Relaxed structures: CdHgSe2

One point defect at a time was put into CdHgSe2: Se vacancy (next to 1 Cd and 3 Hg); Hg-on-Cd antisite; Hg vacancy. The perfect cell has 36 atoms. Its lattice was held, and the atoms relaxed.

A neutral Hg-on-Cd antisite in CdHgSe2 (P3m1), 36-atom cell, relaxed in PBE (VASP):
{"group": "R3m", "cell": {"a": 13.239, "c": 21.607}, "sites": [["Cd", "3a", 0, 0, 0.4998], ["Cd", "3a", 0, 0, 0.8328], ["Cd", "18c", 0, 0.3332, 0.8329], ["Hg", "3a", 0, 0, 0.1665], ["Hg", "9b", 0.1109, 0.5554, 0.0008], ["Hg", "9b", 0.111, 0.5555, 0.6666], ["Hg", "9b", 0.111, 0.5555, 0.3337], ["Se", "3a", 0, 0, 0.2922], ["Se", "3a", 0, 0, 0.6247], ["Se", "3a", 0, 0, 0.9578], ["Se", "9b", 0.1097, 0.5549, 0.7922], ["Se", "9b", 0.1111, 0.2222, 0.4597], ["Se", "9b", 0.1111, 0.5556, 0.4594], ["Se", "18c", 0.0003, 0.3334, 0.2911]]}

A neutral Hg vacancy in CdHgSe2 (P3m1), 36-atom cell, spin-polarized, relaxed in PBE (VASP):
{"group": "R3m", "cell": {"a": 13.239, "c": 21.607}, "sites": [["Cd", "9b", 0.2112, 0.1056, 0.6109], ["Cd", "9b", 0.2208, 0.4415, 0.6097], ["Cd", "9b", 0.2217, 0.4435, 0.9471], ["Hg", "3a", 0, 0, 0.1116], ["Hg", "3a", 0, 0, 0.78], ["Hg", "18c", 0.0106, 0.3382, 0.1099], ["Se", "3a", 0, 0, 0.237], ["Se", "3a", 0, 0, 0.5618], ["Se", "3a", 0, 0, 0.9054], ["Se", "9b", 0.2068, 0.1034, 0.4041], ["Se", "9b", 0.2215, 0.443, 0.7359], ["Se", "9b", 0.222, 0.444, 0.4034], ["Se", "18c", 0.0019, 0.3333, 0.2369]]}
